Relaxed structures: V5Pd

In V5Pd, one V atom in 20 (site 2 of 3) was replaced by Cr or Nb. All runs used one cell of 24 atoms, in which the atoms and the lattice relaxed.

Cr substituting for V (site 2 of 3) in V5Pd (C2/m), 1 in 20, relaxed in r2SCAN:
24
Lattice="-2.1821 -6.1309 -2.9956 -2.1821 6.1309 -2.9956 4.3632 0 -5.9905" pbc="T T T"
V 2.182 -2.162 -8.982
V -0.001 -0.002 -8.986
V 2.17 2.159 -8.992
V 2.178 -4.111 -7.495
V -0.019 -2.011 -7.478
Pd -2.185 -0.001 -7.482
Pd 2.184 0 -7.48
V 0.002 2.02 -7.482
V 2.199 4.119 -7.499
V 0.01 -3.972 -5.985
Cr -2.182 -2.222 -5.991
V 2.181 -2.168 -5.991
V -4.351 -0.013 -5.993
V -0.014 -0.013 -5.989
V -2.182 2.172 -5.991
V 2.181 2.181 -5.991
V -0.002 3.969 -5.995
V -2.184 -4.081 -4.522
V -0.018 -2.016 -4.501
Pd -2.179 -0.001 -4.5
Pd 2.179 0 -4.502
V 0.002 2.05 -4.464
V -2.165 4.115 -4.485
V 0 -0.01 -2.995

Cr substituting for V (site 2 of 3) in V5Pd (C2/m), 1 in 20, relaxed in PBEsol:
24
Lattice="-2.1617 -6.1045 -2.9752 -2.1617 6.1045 -2.9752 4.3203 0 -5.9482" pbc="T T T"
V -0.002 0 -8.924
V 2.152 2.151 -8.929
V 2.157 -4.096 -7.441
V -0.018 -2.001 -7.427
Pd -2.165 -0.003 -7.426
Pd 2.161 -0.001 -7.429
V 0 2.008 -7.431
V 2.175 4.104 -7.446
V -4.313 -0.009 -5.952
V 0.006 -3.954 -5.944
Cr -2.162 -2.211 -5.95
V 2.159 -2.159 -5.949
V -0.012 -0.009 -5.948
V -2.162 2.163 -5.95
V 2.159 2.171 -5.949
V -0.003 3.952 -5.95
V -2.164 -4.073 -4.485
V -0.016 -2.004 -4.47
Pd -2.16 -0.003 -4.473
Pd 2.158 -0.001 -4.469
V -2.147 4.1 -4.455
V 0 2.032 -4.44
V -2.161 -2.152 -2.975
V -0.001 -0.007 -2.975

Cr substituting for V (site 2 of 3) in V5Pd (C2/m), 1 in 20, relaxed in HSE06:
24
Lattice="-2.1984 -6.0567 -2.968 -2.1984 6.0567 -2.968 4.4009 0 -5.939" pbc="T T T"
V 2.204 -2.16 -8.899
V 0.003 -0.011 -8.906
V 2.186 2.156 -8.914
V 2.198 -4.058 -7.433
V -0.016 -1.981 -7.411
Pd -2.203 0.003 -7.419
Pd 2.207 0.002 -7.412
V 0.007 1.999 -7.412
V 2.221 4.075 -7.434
V 0.019 -3.9 -5.93
Cr -2.197 -2.231 -5.937
V 2.201 -2.172 -5.938
V -0.015 -0.031 -5.94
V -2.197 2.171 -5.937
V 2.201 2.181 -5.938
V 0 3.896 -5.946
V -2.202 -4.016 -4.494
V -0.016 -1.988 -4.46
Pd -2.192 0.003 -4.455
Pd 2.196 0.002 -4.465
V 0.005 2.041 -4.412
V -2.181 4.069 -4.446
V 0.001 -0.02 -2.969
V -2.182 6.025 -2.965

Nb substituting for V (site 2 of 3) in V5Pd (C2/m), 1 in 20, relaxed in r2SCAN:
24
Lattice="-2.1969 -6.1707 -3.0214 -2.1969 6.1707 -3.0214 4.3943 0 -6.0431" pbc="T T T"
V 2.194 -6.146 -9.065
V 0 0.007 -9.064
V 2.2 -2.188 -9.034
V 2.173 2.181 -9.046
V 0.03 -2.037 -7.576
Pd -2.194 0.032 -7.625
V -0.002 2.027 -7.562
V 2.199 -4.143 -7.545
Pd 2.195 0 -7.543
V 2.168 4.134 -7.531
V 0.024 -3.99 -6.061
V -0.002 3.983 -6.073
V 2.197 -2.182 -6.043
Nb -2.197 -2.136 -6.043
V 0.004 0.025 -6.042
V -2.197 2.16 -6.043
V 2.197 2.174 -6.043
V -0.002 1.988 -4.567
V -2.227 4.131 -4.553
V -2.195 -4.183 -4.498
V 0.03 -2.039 -4.512
Pd -2.2 0.032 -4.46
Pd 2.2 0 -4.543
V 0 0.001 -3.021

Nb substituting for V (site 2 of 3) in V5Pd (C2/m), 1 in 20, relaxed in PBEsol:
24
Lattice="-2.1748 -6.1446 -2.9992 -2.1748 6.1446 -2.9992 4.3506 0 -5.9991" pbc="T T T"
V 2.178 -2.178 -8.969
V 0.001 0.005 -8.998
V 2.15 2.171 -8.981
Pd -2.172 0.031 -7.571
V 2.178 -4.127 -7.491
V 0.029 -2.025 -7.52
Pd 2.173 0.001 -7.488
V -0.002 2.017 -7.506
V 2.147 4.12 -7.477
V 0.026 -3.974 -6.016
V 2.176 -2.171 -5.999
Nb -2.175 -2.127 -5.999
V 0.001 0.022 -5.998
V -2.175 2.151 -5.999
V 2.176 2.164 -5.999
V -0.002 3.966 -6.028
V -2.173 -4.167 -4.467
V 0.029 -2.027 -4.479
Pd 2.178 0.001 -4.51
V -0.002 1.978 -4.531
V -2.203 4.117 -4.519
Pd -2.177 0.031 -4.426
V -2.175 -6.123 -3
V 0 -0.001 -2.999

Nb substituting for V (site 2 of 3) in V5Pd (C2/m), 1 in 20, relaxed in HSE06:
24
Lattice="-2.212 -6.1033 -2.993 -2.212 6.1033 -2.993 4.4269 0 -5.9881" pbc="T T T"
V 2.2 -6.07 -8.985
V 2.214 -2.186 -8.952
V 0.002 0.015 -8.981
V 2.186 2.181 -8.964
V 2.217 -4.104 -7.475
V 0.036 -2.017 -7.505
Pd -2.207 0.031 -7.54
Pd 2.211 0.001 -7.478
V -0.001 2 -7.493
V 2.181 4.086 -7.463
V 0.031 -3.922 -6.005
V 2.214 -2.181 -5.988
Nb -2.211 -2.136 -5.987
V 0.017 0.033 -5.983
V -2.211 2.17 -5.987
V 2.214 2.177 -5.988
V 0.002 3.918 -6.017
V 0.036 -2.019 -4.469
Pd 2.217 0.001 -4.497
V -0.003 1.953 -4.531
V -2.246 4.085 -4.511
V -2.208 -4.151 -4.449
Pd -2.215 0.031 -4.433
V 0.001 0.002 -2.994
